Ta4Cr3RuN4 (I4mm)

This crystal was modelled from TaMoN (P4/nmm) by replacing Mo by Cr, then replacing 25% of the Cr by Ru in an ordered pattern.

r2SCAN: meta-GGA DFT (our DFT code), gave the structure
PBEsol: plane-wave DFT (our DFT code), relaxed for itself
PET-OMat-S: machine-learned potential, relaxed for itself

Computing times, on virtual CPUs of a shared AMD EPYC server
Method | k-points | One run
r2SCAN (our DFT code) | 7×7×7 | 79 s on 1 CPU
PBEsol (our DFT code) | 7×7×7 | 39 s on 1 CPU
mBEEF (VASP) | 7×7×7 | not given
PET-OMat-S | n/a | under 1 s on 1 CPU
PBEsol+DMFT (w2dynamics) | 8×8×8 | not given
One run is the wall time to compute the 12-atom cell from scratch, at fixed geometry with those k-points, plus any analysis of its bands, orbitals and charges, which differs between methods. DMFT's k-points and times are for primitive cells, which can have fewer atoms, and one run covers its bands and all the iterations of its loop.

The properties listed below are for a state with no moment on Cr. The density of states is a broadened average over interpolated bands, and can be 20% or more from the value at the Fermi level itself.

Property | r2SCAN | PBEsol | PET-OMat-S
Formation energy (eV/atom) | −0.777 | −0.838 | −0.727
Volume per atom (Å³) | 11.24 | 11.08 | 11.45
Bulk modulus (GPa) | n/a | 326 | 292
Density of states within 0.4 eV of E_F (states/eV per atom) | 0.45 | 0.47 | n/a
Shear modulus (GPa) | n/a | 179 | 137
Debye temperature from elasticity (K) | n/a | 553 | 488

It has no band gap in r2SCAN, and the states at the Fermi level are mainly Cr d and Ta d. Dynamical mean-field theory (PBEsol+DMFT in w2dynamics; U = 5.7 eV and J = 0.7 eV on Cr d; U = 4.8 eV and J = 0.62 eV on Ru d; a static U of 6 eV on N p) describes the paramagnet at 600 K. Such results depend on U and J, and some true Mott insulators stay metals. The paramagnet is a Fermi liquid. It has a mass enhancement of 1.2 and no large unscreened d moment.

At 0 K, r2SCAN finds no imaginary vibration at the zone centre. Its r2SCAN energy of mixing from TaCrN and TaRuN in the P4/nmm structure is +9 meV/atom.

The crystal is tetragonal (I4mm). Its primitive cell in POSCAR format:
Ta4Cr3RuN4
1.0
-3.0067 3.0067 0
-3.0067 -3.0067 0
3.0067 0 7.4619
N Ru Cr Ta
4 1 3 4
Direct
0.187 0.187 0.8739
0.683 0.683 0.8661
0.3143 0.8143 0.1286
0.8143 0.3143 0.1286
0.047 0.047 0.5941
0.5429 0.5429 0.5857
0.4523 0.9523 0.4046
0.9523 0.4523 0.4046
0.8394 0.8394 0.1788
0.3407 0.3407 0.1814
0.6634 0.1634 0.8269
0.1634 0.6634 0.8269